Relaxed structures: SrAgSeF

In SrAgSeF, every F atom was replaced by H, Cl or Br. Each began in the structure of SrAgSeF, and the atoms and the lattice relaxed within its symmetry.

SrAgSeF (P4/nmm), relaxed in PBEsol+D3(BJ) (VASP):
{"group": "P4/nmm", "origin": 2, "cell": {"a": 4.089, "c": 8.918}, "sites": [["Ag", "2b", 0.25, 0.75, 0.5], ["F", "2a", 0.25, 0.75, 0], ["Se", "2c", 0.25, 0.25, 0.3009], ["Sr", "2c", 0.25, 0.25, 0.847]]}

SrAgSeF (P4/nmm), relaxed in PBEsol (CP2K):
{"group": "P4/nmm", "origin": 2, "cell": {"a": 4.153, "c": 9.113}, "sites": [["Ag", "2b", 0.25, 0.75, 0.5], ["F", "2a", 0.25, 0.75, 0], ["Se", "2c", 0.25, 0.25, 0.3037], ["Sr", "2c", 0.25, 0.25, 0.8496]]}

SrAgSeH (P4/nmm), relaxed in PBEsol+D3(BJ) (VASP):
{"group": "P4/nmm", "origin": 2, "cell": {"a": 4.114, "c": 8.461}, "sites": [["Ag", "2b", 0.25, 0.75, 0.5], ["H", "2a", 0.25, 0.75, 0], ["Se", "2c", 0.25, 0.25, 0.2909], ["Sr", "2c", 0.25, 0.25, 0.8494]]}

SrAgSeH (P4/nmm), relaxed in PBEsol (CP2K):
{"group": "P4/nmm", "origin": 2, "cell": {"a": 4.175, "c": 8.753}, "sites": [["Ag", "2b", 0.25, 0.75, 0.5], ["H", "2a", 0.25, 0.75, 0], ["Se", "2c", 0.25, 0.25, 0.2963], ["Sr", "2c", 0.25, 0.25, 0.8495]]}

SrAgSeCl (P4/nmm), relaxed in PBEsol+D3(BJ) (VASP):
{"group": "P4/nmm", "origin": 2, "cell": {"a": 4.395, "c": 9.128}, "sites": [["Ag", "2b", 0.25, 0.75, 0.5], ["Cl", "2a", 0.25, 0.75, 0], ["Se", "2c", 0.25, 0.25, 0.3233], ["Sr", "2c", 0.25, 0.25, 0.8012]]}

SrAgSeCl (P4/nmm), relaxed in PBEsol (CP2K):
{"group": "P4/nmm", "origin": 2, "cell": {"a": 4.479, "c": 9.34}, "sites": [["Ag", "2b", 0.25, 0.75, 0.5], ["Cl", "2a", 0.25, 0.75, 0], ["Se", "2c", 0.25, 0.25, 0.3276], ["Sr", "2c", 0.25, 0.25, 0.8036]]}

SrAgSeBr (P4/nmm), unstable to distortion according to a learned potential, relaxed in PBEsol+D3(BJ) (VASP):
{"group": "P4/nmm", "origin": 2, "cell": {"a": 4.583, "c": 8.96}, "sites": [["Ag", "2b", 0.25, 0.75, 0.5], ["Br", "2a", 0.25, 0.75, 0], ["Se", "2c", 0.25, 0.25, 0.3337], ["Sr", "2c", 0.25, 0.25, 0.7854]]}

SrAgSeBr (P4/nmm), unstable to distortion according to a learned potential, relaxed in PBEsol (CP2K):
{"group": "P4/nmm", "origin": 2, "cell": {"a": 4.683, "c": 9.164}, "sites": [["Ag", "2b", 0.25, 0.75, 0.5], ["Br", "2a", 0.25, 0.75, 0], ["Se", "2c", 0.25, 0.25, 0.3397], ["Sr", "2c", 0.25, 0.25, 0.787]]}

SrAgSeH (P4/nmm), held on the lattice of SrAgSeF, relaxed in PBE (GPAW):
{"group": "P4/nmm", "origin": 2, "cell": {"a": 4.205, "c": 9.373}, "sites": [["Ag", "2b", 0.25, 0.75, 0.5], ["H", "2a", 0.25, 0.75, 0], ["Se", "2c", 0.25, 0.25, 0.3008], ["Sr", "2c", 0.25, 0.25, 0.8502]]}

SrAgSeH (P4/nmm), held on the lattice of SrAgSeF, relaxed in PBEsol+D3(BJ) (VASP):
{"group": "P4/nmm", "origin": 2, "cell": {"a": 4.089, "c": 8.918}, "sites": [["Ag", "2b", 0.25, 0.75, 0.5], ["H", "2a", 0.25, 0.75, 0], ["Se", "2c", 0.25, 0.25, 0.2967], ["Sr", "2c", 0.25, 0.25, 0.8481]]}

SrAgSeH (P4/nmm), held on the lattice of SrAgSeF, relaxed in PBEsol (CP2K):
{"group": "P4/nmm", "origin": 2, "cell": {"a": 4.153, "c": 9.112}, "sites": [["Ag", "2b", 0.25, 0.75, 0.5], ["H", "2a", 0.25, 0.75, 0], ["Se", "2c", 0.25, 0.25, 0.3004], ["Sr", "2c", 0.25, 0.25, 0.8487]]}
